Relaxed structures: Mg2BeCdS4

In Mg2BeCdS4, one Cd atom in 6 (site 1 of 2) was replaced by Mn, Ag or In. All runs used one cell of 48 atoms, in which the atoms and the lattice relaxed.

Mg2BeCdS4 (R3m), relaxed in r2SCAN:
{"group": "R3m", "cell": {"a": 3.891, "c": 77.637}, "sites": [["Be", "3a", 0, 0, 0.121], ["Be", "3a", 0, 0, 0.7532], ["Cd", "3a", 0, 0, 0.2505], ["Cd", "3a", 0, 0, 0.4947], ["Mg", "3a", 0, 0, 0.004], ["Mg", "3a", 0, 0, 0.3803], ["Mg", "3a", 0, 0, 0.6276], ["Mg", "3a", 0, 0, 0.8718], ["S", "3a", 0, 0, 0.0353], ["S", "3a", 0, 0, 0.1477], ["S", "3a", 0, 0, 0.2828], ["S", "3a", 0, 0, 0.4118], ["S", "3a", 0, 0, 0.527], ["S", "3a", 0, 0, 0.6589], ["S", "3a", 0, 0, 0.7799], ["S", "3a", 0, 0, 0.9031]]}

Mn substituting for Cd (site 1 of 2) in Mg2BeCdS4 (R3m), 1 in 6, spin-polarized, relaxed in r2SCAN:
48
Lattice="5.8198 -3.3601 0.0002 0.0001 6.7202 -0.0001 -1.9393 1.1197 25.8335" pbc="T T T"
Mg 0.001 0 0.315
Mg 3.88 -0.001 0.315
Mg 1.941 3.36 0.315
S 0.001 -0.001 2.747
S 3.879 -0.001 2.747
S 1.94 3.361 2.747
Mg 1.94 -1.12 3.664
Mg 0 2.24 3.66
Mg 3.88 2.24 3.66
S 1.94 -1.12 6.11
S 0 2.24 6.105
S 3.88 2.24 6.105
Be 3.883 -2.242 6.729
Be 1.939 1.125 6.729
Be -0.004 4.478 6.729
S 3.885 -2.243 8.809
S 1.939 1.127 8.809
S -0.007 4.477 8.808
Be 0.015 -0.009 9.413
Be 3.863 -0.009 9.413
Be 1.939 3.379 9.413
S 0.076 -0.044 11.486
S 3.802 -0.044 11.486
S 1.939 3.45 11.486
Mn 1.939 -1.12 12.487
Cd -0.001 2.24 12.494
Cd 3.879 2.241 12.494
S 1.94 -1.12 14.892
S 0 2.24 15.003
S 3.88 2.24 15.003
Mg 3.86 -2.229 15.865
Mg 1.94 1.097 15.865
Mg 0.02 4.492 15.865
S 3.876 -2.238 18.292
S 1.941 1.113 18.292
S 0.007 4.483 18.292
Cd -0.003 0.002 19.393
Cd 3.885 0.002 19.393
Cd 1.941 3.355 19.393
S 0.001 0 21.902
S 3.883 0 21.902
S 1.942 3.358 21.902
Mg 1.942 -1.121 22.798
Mg 0.002 2.239 22.801
Mg 3.881 2.239 22.802
S 1.942 -1.121 25.232
S 0.001 2.239 25.234
S 3.881 2.239 25.234

Mn substituting for Cd (site 1 of 2) in Mg2BeCdS4 (R3m), 1 in 6, spin-polarized, relaxed in PBEsol:
48
Lattice="5.7812 -3.3378 0.0002 0.0002 6.6758 -0.0001 -1.9265 1.1123 25.7307" pbc="T T T"
Mg 0.001 -0.001 0.322
Mg 3.855 -0.002 0.322
Mg 1.929 3.338 0.322
S 0.001 -0.001 2.751
S 3.853 -0.001 2.751
S 1.928 3.339 2.751
Mg 1.927 -1.113 3.685
Mg 0 2.225 3.678
Mg 3.854 2.225 3.679
S 1.926 -1.112 6.13
S -0.001 2.226 6.123
S 3.854 2.226 6.123
Be 3.857 -2.227 6.724
Be 1.926 1.118 6.724
Be -0.005 4.449 6.724
S 3.86 -2.229 8.798
S 1.926 1.121 8.798
S -0.008 4.447 8.798
Be 0.017 -0.01 9.381
Be 3.835 -0.01 9.381
Be 1.926 3.36 9.381
S 0.091 -0.053 11.447
S 3.761 -0.053 11.447
S 1.926 3.445 11.447
Mn 1.926 -1.112 12.427
Cd -0.001 2.226 12.43
Cd 3.853 2.226 12.43
S 1.927 -1.112 14.781
S 0 2.225 14.914
S 3.854 2.226 14.914
Mg 3.829 -2.211 15.785
Mg 1.927 1.084 15.785
Mg 0.025 4.465 15.785
S 3.85 -2.223 18.211
S 1.928 1.105 18.211
S 0.007 4.453 18.211
Cd -0.003 0.002 19.296
Cd 3.86 0.002 19.296
Cd 1.929 3.332 19.296
S 0.001 0 21.78
S 3.858 0 21.78
S 1.929 3.335 21.78
Mg 1.929 -1.114 22.69
Mg 0.002 2.224 22.694
Mg 3.856 2.224 22.694
S 1.929 -1.114 25.12
S 0.002 2.225 25.124
S 3.856 2.224 25.124

Ag substituting for Cd (site 1 of 2) in Mg2BeCdS4 (R3m), 1 in 6, spin-polarized, relaxed in r2SCAN:
48
Lattice="5.8145 -3.357 0.0002 -0.0001 6.7138 -0.0001 -1.9374 1.1186 25.9324" pbc="T T T"
Mg 0.001 -0.001 0.314
Mg 3.876 0 0.314
Mg 1.938 3.357 0.314
S 0.001 0 2.749
S 3.876 0 2.749
S 1.938 3.357 2.749
Mg 1.938 -1.119 3.663
Mg 0 2.238 3.661
Mg 3.876 2.238 3.661
S 1.938 -1.119 6.112
S 0 2.238 6.109
S 3.876 2.238 6.109
Be 3.878 -2.239 6.731
Be 1.939 1.122 6.731
Be -0.002 4.474 6.731
S 3.877 -2.238 8.811
S 1.938 1.12 8.811
S -0.001 4.475 8.811
Be 0.007 -0.004 9.421
Be 3.87 -0.004 9.421
Be 1.938 3.365 9.421
S 0.037 -0.022 11.485
S 3.838 -0.023 11.485
S 1.939 3.401 11.485
Ag 1.936 -1.117 12.612
Cd 0.001 2.238 12.55
Cd 3.876 2.237 12.551
S 1.939 -1.119 15.085
S 0 2.238 15.051
S 3.877 2.237 15.051
Mg 3.866 -2.232 15.952
Mg 1.938 1.106 15.953
Mg 0.011 4.482 15.953
S 3.884 -2.242 18.389
S 1.939 1.126 18.389
S -0.006 4.471 18.389
Cd 0.007 -0.004 19.488
Cd 3.871 -0.004 19.488
Cd 1.939 3.364 19.488
S 0.002 -0.001 22
S 3.876 -0.001 22
S 1.939 3.358 22
Mg 1.939 -1.119 22.9
Mg 0.001 2.237 22.896
Mg 3.877 2.237 22.896
S 1.939 -1.12 25.335
S 0.001 2.237 25.332
S 3.877 2.237 25.332

Ag substituting for Cd (site 1 of 2) in Mg2BeCdS4 (R3m), 1 in 6, spin-polarized, relaxed in PBEsol:
48
Lattice="5.7815 -3.3379 0.0005 -0.0003 6.6754 -0.0002 -1.9257 1.1118 25.8202" pbc="T T T"
Mg 0.002 -0.001 0.322
Mg 3.855 0 0.321
Mg 1.927 3.337 0.321
S 0.001 0 2.753
S 3.854 0 2.752
S 1.927 3.338 2.752
Mg 1.927 -1.113 3.682
Mg 0 2.225 3.679
Mg 3.854 2.225 3.679
S 1.927 -1.113 6.129
S -0.001 2.226 6.125
S 3.853 2.225 6.125
Be 3.856 -2.226 6.723
Be 1.928 1.116 6.723
Be -0.002 4.448 6.723
S 3.856 -2.226 8.798
S 1.927 1.115 8.798
S -0.002 4.449 8.798
Be 0.002 -0.001 9.386
Be 3.853 -0.001 9.387
Be 1.927 3.339 9.387
S 0.041 -0.024 11.443
S 3.812 -0.025 11.444
S 1.927 3.386 11.444
Ag 1.924 -1.111 12.527
Cd 0 2.226 12.48
Cd 3.854 2.224 12.48
S 1.928 -1.113 14.968
S 0.001 2.225 14.959
S 3.855 2.225 14.959
Mg 3.84 -2.217 15.865
Mg 1.928 1.095 15.865
Mg 0.015 4.458 15.865
S 3.862 -2.23 18.302
S 1.929 1.118 18.302
S -0.004 4.446 18.302
Cd 0.007 -0.004 19.385
Cd 3.851 -0.004 19.385
Cd 1.929 3.343 19.385
S 0.003 -0.002 21.871
S 3.856 -0.002 21.871
S 1.929 3.337 21.871
Mg 1.929 -1.114 22.784
Mg 0.002 2.224 22.781
Mg 3.856 2.224 22.781
S 1.93 -1.114 25.216
S 0.002 2.224 25.213
S 3.856 2.224 25.213

In substituting for Cd (site 1 of 2) in Mg2BeCdS4 (R3m), 1 in 6, spin-polarized, relaxed in r2SCAN:
48
Lattice="5.8264 -3.3639 0.004 -0.0008 6.7263 -0.002 -1.9287 1.1135 26.1044" pbc="T T T"
Mg 0.002 -0.001 0.315
Mg 3.884 0.002 0.316
Mg 1.939 3.362 0.314
S 0 0 2.75
S 1.942 3.362 2.749
S 3.885 0 2.751
Mg 1.942 -1.121 3.658
Mg -0.001 2.242 3.658
Mg 3.883 2.242 3.66
S 1.942 -1.121 6.105
S 0 2.242 6.107
S 3.883 2.242 6.109
Be 3.881 -2.241 6.727
Be 1.944 1.12 6.726
Be 0.001 4.483 6.724
S 3.879 -2.24 8.808
S 1.941 1.119 8.808
S 0.001 4.486 8.806
Be -0.005 0.003 9.4
Be 3.886 0 9.408
Be 1.942 3.361 9.406
S -0.015 0.008 11.475
S 3.889 0.001 11.487
S 1.943 3.358 11.485
Cd 0.001 2.243 12.626
Cd 3.884 2.24 12.628
In 1.931 -1.115 12.721
S 0.019 2.23 15.146
S 3.904 2.231 15.148
S 1.966 -1.135 15.475
Mg 1.962 1.157 16.145
Mg -0.022 4.449 16.143
Mg 3.947 -2.279 16.152
S 3.926 -2.267 18.581
S 1.957 1.141 18.575
S -0.01 4.461 18.573
Cd 0.036 -0.021 19.671
Cd 3.878 -0.02 19.672
Cd 1.955 3.378 19.67
S 0.019 -0.011 22.184
S 3.894 -0.011 22.184
S 1.956 3.36 22.182
Mg 1.956 -1.129 23.087
Mg 0.013 2.234 23.069
Mg 3.897 2.234 23.071
S 1.956 -1.129 25.52
S 0.013 2.234 25.507
S 3.897 2.234 25.509

In substituting for Cd (site 1 of 2) in Mg2BeCdS4 (R3m), 1 in 6, spin-polarized, relaxed in PBEsol:
48
Lattice="5.7949 -3.3457 0.0017 -0.0003 6.6909 -0.0009 -1.9258 1.1119 25.9942" pbc="T T T"
Mg 0.003 -0.002 0.321
Mg 3.865 0.002 0.322
Mg 1.93 3.343 0.321
S 0 0 2.754
S 3.865 0.001 2.754
S 1.932 3.344 2.754
Mg 1.932 -1.116 3.671
Mg 0 2.23 3.674
Mg 3.863 2.23 3.675
S 1.931 -1.115 6.119
S -0.001 2.231 6.123
S 3.863 2.231 6.124
Be 3.86 -2.229 6.716
Be 1.931 1.113 6.715
Be 0.001 4.462 6.714
S 3.857 -2.227 8.793
S 1.93 1.111 8.793
S 0.003 4.463 8.792
Be -0.002 0.001 9.364
Be 3.862 0 9.368
Be 1.931 3.347 9.367
S -0.017 0.01 11.436
S 3.875 0.007 11.441
S 1.931 3.332 11.44
Cd 0 2.231 12.568
Cd 3.862 2.23 12.569
In 1.926 -1.112 12.653
S 0.007 2.226 15.059
S 3.87 2.226 15.06
S 1.94 -1.12 15.324
Mg 3.912 -2.258 16.067
Mg 1.939 1.157 16.064
Mg -0.033 4.433 16.063
S 3.889 -2.245 18.49
S 1.938 1.133 18.488
S -0.012 4.446 18.487
Cd 0.022 -0.013 19.569
Cd 3.855 -0.012 19.569
Cd 1.938 3.359 19.568
S 0.012 -0.007 22.057
S 3.866 -0.007 22.057
S 1.939 3.346 22.056
Mg 1.939 -1.119 22.972
Mg 0.007 2.226 22.956
Mg 3.87 2.226 22.957
S 1.939 -1.119 25.403
S 0.007 2.226 25.391
S 3.87 2.226 25.392
